Relaxed structures: Mo5RuIrAl

One point defect at a time was put into Mo5RuIrAl: Mo vacancy (site 1 of 3); Ir-on-Ru antisite. The perfect cell has 32 atoms. Its lattice was held, and the atoms relaxed.

A neutral Mo vacancy (site 1 of 3) in Mo5RuIrAl (Pmm2), 32-atom cell, relaxed in r2SCAN:
31
Lattice="4.9323 4.9075 -4.9585 4.9323 -4.9075 4.9585 4.9323 -4.9075 -4.9585" pbc="T T T"
Mo 8.507 0 -7.5
Ru 9.885 -2.457 -6.119
Mo 7.393 -3.698 -4.968
Mo 12.332 -3.702 -4.966
Mo 7.419 -1.203 -4.997
Mo 7.419 1.203 -4.997
Mo 4.949 -2.447 -3.679
Mo 9.872 -2.443 -3.667
Mo 4.949 2.447 -3.679
Ir 12.271 -7.351 -2.457
Mo 6.134 -4.908 -2.505
Mo 8.768 -4.908 -2.528
Ir 12.271 -2.464 -2.457
Mo 3.688 0 -2.523
Mo 6.133 0 -2.51
Mo 8.65 0 -2.532
Ir 7.414 -7.349 -2.434
Ir 7.414 -2.467 -2.434
Ru 4.953 -2.45 -1.16
Ru 9.853 -7.397 -1.148
Ru 9.853 -2.418 -1.148
Al 9.91 -4.908 -0.082
Mo 7.424 -6.112 -0.047
Al 4.943 -4.908 -0.049
Mo 7.424 -3.703 -0.047
Mo 2.461 -1.209 -0.009
Mo 7.4 -1.205 -0.008
Al 4.933 0 -0.022
Al 9.857 0 -0.001
Mo 4.94 -2.465 1.291
Mo 6.123 -4.908 2.48

A neutral Mo vacancy (site 1 of 3) in Mo5RuIrAl (Pmm2), 32-atom cell, relaxed in PBEsol:
31
Lattice="4.9061 4.8842 -4.9314 4.9061 -4.8842 4.9314 4.9061 -4.8842 -4.9314" pbc="T T T"
Mo 8.454 0 -7.455
Ru 9.83 -2.444 -6.097
Mo 7.377 -1.2 -4.963
Mo 7.377 1.2 -4.963
Al 14.713 -4.884 -4.93
Mo 7.358 -3.678 -4.937
Mo 12.265 -3.682 -4.939
Mo 4.918 -2.436 -3.663
Mo 9.818 -2.427 -3.655
Mo 4.918 2.436 -3.663
Mo 6.105 -4.884 -2.486
Mo 8.714 -4.884 -2.509
Mo 3.668 0 -2.501
Mo 6.104 0 -2.491
Mo 8.6 0 -2.511
Ir 7.376 -7.31 -2.426
Ir 12.212 -7.318 -2.445
Ir 7.376 -2.458 -2.426
Ir 12.212 -2.451 -2.445
Ru 9.8 -7.363 -1.154
Ru 4.924 -2.44 -1.166
Ru 9.8 -2.405 -1.154
Al 9.859 -4.884 -0.085
Mo 7.384 -6.086 -0.04
Al 4.915 -4.884 -0.047
Mo 7.384 -3.682 -0.04
Mo 2.452 -1.206 -0.006
Mo 7.359 -1.202 -0.008
Al 4.914 0 -0.007
Mo 4.912 -2.458 1.276
Mo 6.094 -4.884 2.466

A neutral Ir-on-Ru antisite in Mo5RuIrAl (Pmm2), 32-atom cell, relaxed in r2SCAN:
{"group": "Imm2", "cell": {"a": 9.815, "b": 9.865, "c": 9.917}, "sites": [["Al", "4c", 0.2495, 0, 0.2462], ["Al", "4c", 0.2499, 0, 0.7465], ["Ir", "2b", 0, 0.5, 0.1338], ["Ir", "4d", 0, 0.2491, 0.0049], ["Ir", "4d", 0, 0.2491, 0.5053], ["Mo", "2a", 0, 0, 0.378], ["Mo", "2a", 0, 0, 0.8784], ["Mo", "2b", 0, 0.5, 0.3819], ["Mo", "2b", 0, 0.5, 0.8752], ["Mo", "8e", 0.1269, 0.25, 0.7471], ["Mo", "8e", 0.127, 0.2501, 0.2473], ["Mo", "8e", 0.2494, 0.3774, 0.9956], ["Mo", "8e", 0.2495, 0.3776, 0.496], ["Ru", "2a", 0, 0, 0.1345], ["Ru", "2a", 0, 0, 0.6349], ["Ru", "2b", 0, 0.5, 0.6339]]}

A neutral Ir-on-Ru antisite in Mo5RuIrAl (Pmm2), 32-atom cell, relaxed in PBEsol:
{"group": "Imm2", "cell": {"a": 9.768, "b": 9.812, "c": 9.863}, "sites": [["Al", "4c", 0.2494, 0, 0.2465], ["Al", "4c", 0.2498, 0, 0.747], ["Ir", "2b", 0, 0.5, 0.1328], ["Ir", "4d", 0, 0.2491, 0.0041], ["Ir", "4d", 0, 0.2492, 0.5046], ["Mo", "2a", 0, 0, 0.3777], ["Mo", "2a", 0, 0, 0.878], ["Mo", "2b", 0, 0.5, 0.3814], ["Mo", "2b", 0, 0.5, 0.8748], ["Mo", "8e", 0.1267, 0.25, 0.7475], ["Mo", "8e", 0.1267, 0.2501, 0.2477], ["Mo", "8e", 0.2495, 0.377, 0.9961], ["Mo", "8e", 0.2495, 0.3772, 0.4965], ["Ru", "2a", 0, 0, 0.1333], ["Ru", "2a", 0, 0, 0.6336], ["Ru", "2b", 0, 0.5, 0.6328]]}
